Relaxed structures: NiC2O4

One point defect at a time was put into NiC2O4: C vacancy; O vacancy (2-fold site); Ni vacancy. The perfect cell has 28 atoms. Its lattice was held, and the atoms relaxed.

NiC2O4 (P21/c), spin-polarized, not the ground state, relaxed in r2SCAN:
{"group": "P2_1/c", "cell": {"a": 5.293, "b": 4.966, "c": 5.995, "beta": 120.0}, "sites": [["C", "4e", 0.4545, 0.6216, 0.4092], ["Ni", "2a", 0, 0, 0], ["O", "4e", 0.1961, 0.7075, 0.3181], ["O", "4e", 0.3569, 0.2183, 0.1345]]}

A neutral C vacancy in NiC2O4 (P21/c), 28-atom cell, spin-polarized, not the ground state, relaxed in r2SCAN:
27
Lattice="-2.9993 0 5.1914 5.2929 4.9655 0.0012 -5.2929 4.9655 -0.0012" pbc="T T T"
Ni 0.03 4.859 0.12
C -2.652 5.596 0.398
C 2.628 5.537 0.535
O -3.778 6.061 0.623
O 1.494 5.998 0.774
O -1.554 6.023 0.882
O -1.566 1.011 0.981
O 0.129 8.461 1.632
O 0.001 3.634 1.728
O -2.948 3.562 1.886
C -4.068 3.076 2.121
O 1.316 3.183 2.187
Ni -1.41 7.448 2.502
Ni -1.432 2.527 2.603
C -4.071 7.028 2.935
C 1.15 6.84 3.076
O -5.167 6.484 3.168
O 0.014 6.372 3.309
O -2.955 6.607 3.363
O -3.054 1.441 3.548
O -1.372 8.955 4.127
O -4.447 3.903 4.442
O -1.408 3.879 4.35
O 0.812 3.806 4.648
C -5.575 4.397 4.635
C -0.313 4.303 4.822
Ni -8.27 4.967 5.17

A neutral C vacancy in NiC2O4 (P21/c), 28-atom cell, spin-polarized, not the ground state, relaxed in PBEsol:
27
Lattice="-2.9798 0 5.1381 5.2701 4.9784 0.0078 -5.2701 4.9784 -0.0078" pbc="T T T"
Ni 0.023 4.829 0.157
C -2.639 5.598 0.394
C 2.613 5.546 0.542
O -3.772 6.059 0.625
O 1.47 5.989 0.797
O -1.537 6.028 0.878
O -1.552 1.019 0.975
O 0.125 8.472 1.6
O -2.917 3.545 1.828
O -0.012 3.722 1.8
C -4.045 3.069 2.081
O 1.316 3.2 2.144
Ni -1.414 2.516 2.522
Ni -1.395 7.47 2.469
C -4.047 7.059 2.894
O -5.15 6.515 3.132
C 1.148 6.865 3.055
O 0.003 6.405 3.299
O -2.927 6.635 3.311
O -3.032 1.447 3.522
O -1.362 8.986 4.063
O -1.409 3.879 4.329
O -4.406 3.911 4.385
O 0.827 3.834 4.581
C -5.541 4.41 4.575
C -0.306 4.32 4.778
Ni -2.956 0.004 5.103

A neutral O vacancy (2-fold site) in NiC2O4 (P21/c), 28-atom cell, spin-polarized, not the ground state, relaxed in r2SCAN:
27
Lattice="-2.9993 0 5.1914 5.2929 4.9655 0.0012 -5.2929 4.9655 -0.0012" pbc="T T T"
Ni -5.103 5.028 0.082
C -2.927 5.487 0.489
C 2.66 5.591 0.49
O 1.511 6.037 0.717
O -1.866 5.982 0.943
O -1.554 1.073 0.978
O 0.085 3.486 1.617
O 0.097 8.477 1.638
O 2.309 3.496 1.838
O -2.982 3.596 1.897
C 1.177 3.043 2.087
C -4.105 3.1 2.127
Ni -1.493 2.518 2.605
Ni -1.516 7.41 2.582
C -4.193 6.82 3.062
C 1.138 6.865 3.081
O -5.328 6.369 3.307
O 0.013 6.358 3.27
O -3.1 6.397 3.547
O -3.055 1.513 3.582
O -1.336 3.964 4.245
O -1.421 8.821 4.184
O -4.493 3.914 4.487
O 0.903 3.96 4.496
C -5.652 4.328 4.701
C -0.239 4.403 4.722
Ni -2.993 4.967 5.181

A neutral O vacancy (2-fold site) in NiC2O4 (P21/c), 28-atom cell, spin-polarized, not the ground state, relaxed in PBEsol:
27
Lattice="-2.9798 0 5.1381 5.2701 4.9784 0.0078 -5.2701 4.9784 -0.0078" pbc="T T T"
Ni -5.056 5.04 0.088
C -2.942 5.462 0.496
C 2.654 5.595 0.504
O 1.496 6.028 0.741
O -1.534 1.067 0.991
O -1.901 5.985 0.959
O 0.079 3.485 1.584
O 0.094 8.49 1.601
O 2.313 3.479 1.794
O -2.953 3.591 1.847
C 1.173 3.041 2.061
C -4.083 3.099 2.088
Ni -1.484 2.527 2.579
Ni -1.514 7.424 2.559
C -4.178 6.852 3.044
C 1.137 6.898 3.066
O -5.32 6.41 3.303
O 0.005 6.398 3.27
O -3.08 6.425 3.529
O -3.027 1.538 3.565
O -1.413 8.842 4.113
O -1.323 3.991 4.181
O -4.453 3.951 4.411
O 0.926 3.991 4.426
C -5.624 4.341 4.632
C -0.22 4.428 4.663
Ni -2.958 4.971 5.119

A neutral Ni vacancy in NiC2O4 (P21/c), 28-atom cell, spin-polarized, not the ground state, relaxed in r2SCAN:
{"group": "P-1", "cell": {"a": 5.995, "b": 7.257, "c": 7.257, "alpha": 86.34, "beta": 68.61, "gamma": 68.61}, "sites": [["C", "2i", 0.0838, 0.9184, 0.0422], ["C", "2i", 0.0846, 0.4144, 0.5369], ["C", "2i", 0.4024, 0.7034, 0.3342], ["C", "2i", 0.4234, 0.2136, 0.833], ["Ni", "1e", 0.5, 0.5, 0], ["Ni", "2i", 0.008, 0.7436, 0.7422], ["O", "2i", 0.1212, 0.9672, 0.1872], ["O", "2i", 0.1339, 0.4592, 0.6797], ["O", "2i", 0.1594, 0.246, 0.4541], ["O", "2i", 0.1713, 0.7448, 0.9581], ["O", "2i", 0.3096, 0.7738, 0.5074], ["O", "2i", 0.3344, 0.3134, 0.0065], ["O", "2i", 0.3689, 0.5564, 0.2738], ["O", "2i", 0.3774, 0.0721, 0.804]]}

A neutral Ni vacancy in NiC2O4 (P21/c), 28-atom cell, spin-polarized, not the ground state, relaxed in PBEsol:
{"group": "P-1", "cell": {"a": 5.94, "b": 7.25, "c": 7.25, "alpha": 86.74, "beta": 68.67, "gamma": 68.67}, "sites": [["C", "2i", 0.0863, 0.9192, 0.0408], ["C", "2i", 0.0874, 0.4148, 0.5346], ["C", "2i", 0.3995, 0.7057, 0.3343], ["C", "2i", 0.4205, 0.2146, 0.8321], ["Ni", "1e", 0.5, 0.5, 0], ["Ni", "2i", 0.0099, 0.7431, 0.741], ["O", "2i", 0.1254, 0.9695, 0.1859], ["O", "2i", 0.1407, 0.4606, 0.6764], ["O", "2i", 0.1634, 0.2455, 0.4495], ["O", "2i", 0.1754, 0.7447, 0.9547], ["O", "2i", 0.3056, 0.7782, 0.5086], ["O", "2i", 0.3321, 0.3155, 0.0059], ["O", "2i", 0.3629, 0.5597, 0.2732], ["O", "2i", 0.3695, 0.0745, 0.8022]]}
